Relaxed structures: GeSe

Sheets with different numbers of (0001) layers were taken from layered GeSe, stacked as in the bulk. Each sheet stands free in vacuum, and its atoms and in-plane lattice relaxed.

GeSe (R-3m), relaxed in r2SCAN+rVV10 (our DFT code):
{"group": "R-3m", "cell": {"a": 3.757, "c": 23.253}, "sites": [["Ge", "6c", 0, 0, 0.1252], ["Se", "6c", 0, 0, 0.4011]]}

GeSe (R-3m), relaxed in rVV10 (Quantum ESPRESSO):
{"group": "R-3m", "cell": {"a": 3.835, "c": 23.126}, "sites": [["Ge", "6c", 0, 0, 0.1215], ["Se", "6c", 0, 0, 0.3966]]}

GeSe (R-3m), relaxed in LDA (CP2K):
{"group": "R-3m", "cell": {"a": 3.729, "c": 22.117}, "sites": [["Ge", "6c", 0, 0, 0.1242], ["Se", "6c", 0, 0, 0.3973]]}

A sheet of GeSe (R-3m), 1 layer, relaxed in r2SCAN+rVV10 (our DFT code):
2
Lattice="3.6137 0 0 -1.8068 3.1296 0 0 0 14.358" pbc="T T F"
Se 1.807 1.043 6.464
Ge 0 0 7.894

A sheet of GeSe (R-3m), 1 layer, relaxed in rVV10 (Quantum ESPRESSO):
2
Lattice="3.6793 0 0 -1.8396 3.1863 0 0 0 14.358" pbc="T T F"
Se 1.84 1.062 6.458
Ge 0 0 7.9

A sheet of GeSe (R-3m), 1 layer, relaxed in LDA (CP2K):
2
Lattice="3.5541 0 0 -1.7771 3.078 0 0 0 14.358" pbc="T T F"
Se 1.777 1.026 6.459
Ge 0 0 7.899

A sheet of GeSe (R-3m), 2 layers, relaxed in r2SCAN+rVV10 (our DFT code):
4
Lattice="3.7466 0 0 -1.8733 3.2446 0 0 0 17.8792" pbc="T T F"
Se 1.873 1.082 6.632
Ge 0 0 7.972
Ge 0 2.163 9.908
Se 1.873 1.082 11.247

A sheet of GeSe (R-3m), 2 layers, relaxed in rVV10 (Quantum ESPRESSO):
4
Lattice="3.8111 0 0 -1.9055 3.3005 0 0 0 17.8792" pbc="T T F"
Se 1.906 1.1 6.524
Ge 0 0 7.88
Ge 0 2.2 9.999
Se 1.906 1.1 11.355

A sheet of GeSe (R-3m), 2 layers, relaxed in LDA (CP2K):
4
Lattice="3.7044 0 0 -1.8522 3.2081 0 0 0 17.8792" pbc="T T F"
Se 1.852 1.069 6.658
Ge 0 0 7.997
Ge 0 2.139 9.882
Se 1.852 1.069 11.221

A sheet of GeSe (R-3m), 3 layers, relaxed in r2SCAN+rVV10 (our DFT code):
6
Lattice="3.714 0 0 -1.857 3.2164 0 0 0 22.1862" pbc="T T F"
Se 1.857 1.072 6.57
Ge 0 0 7.918
Ge 0 2.144 9.85
Se 1.857 1.072 11.201
Se 0 0 14.417
Ge 0 2.144 15.816

A sheet of GeSe (R-3m), 3 layers, relaxed in rVV10 (Quantum ESPRESSO):
6
Lattice="3.7858 0 0 -1.8929 3.2786 0 0 0 22.1862" pbc="T T F"
Se 1.893 1.093 6.493
Ge 0 0 7.856
Ge 0 2.186 9.967
Se 1.893 1.093 11.333
Se 0 0 14.358
Ge 0 2.186 15.765

A sheet of GeSe (R-3m), 3 layers, relaxed in LDA (CP2K):
6
Lattice="3.6782 0 0 -1.8391 3.1854 0 0 0 22.1862" pbc="T T F"
Se 1.839 1.062 6.711
Ge 0 0 8.056
Ge 0 2.124 9.94
Se 1.839 1.062 11.291
Se 0 0 14.187
Ge 0 2.124 15.588

A sheet of GeSe (R-3m), 4 layers, relaxed in r2SCAN+rVV10 (our DFT code):
8
Lattice="3.7512 0 0 -1.8756 3.2487 0 0 0 25.7074" pbc="T T F"
Se 1.876 1.083 6.67
Ge 0 0 8.006
Ge 0 2.166 9.937
Se 1.876 1.083 11.277
Se 0 0 14.431
Ge 0 2.166 15.77
Ge 1.876 1.083 17.702
Se 0 0 19.037

A sheet of GeSe (R-3m), 4 layers, relaxed in rVV10 (Quantum ESPRESSO):
8
Lattice="3.8221 0 0 -1.911 3.31 0 0 0 25.7074" pbc="T T F"
Se 1.911 1.103 6.566
Ge 0 0 7.914
Ge 0 2.207 10.02
Se 1.911 1.103 11.376
Se 0 0 14.332
Ge 0 2.207 15.687
Ge 1.911 1.103 17.793
Se 0 0 19.141

A sheet of GeSe (R-3m), 4 layers, relaxed in LDA (CP2K):
8
Lattice="3.7167 0 0 -1.8584 3.2188 0 0 0 25.7074" pbc="T T F"
Se 1.858 1.073 6.883
Ge 0 0 8.213
Ge 0 2.146 10.094
Se 1.858 1.073 11.435
Se 0 0 14.273
Ge 0 2.146 15.613
Ge 1.858 1.073 17.495
Se 0 0 18.824
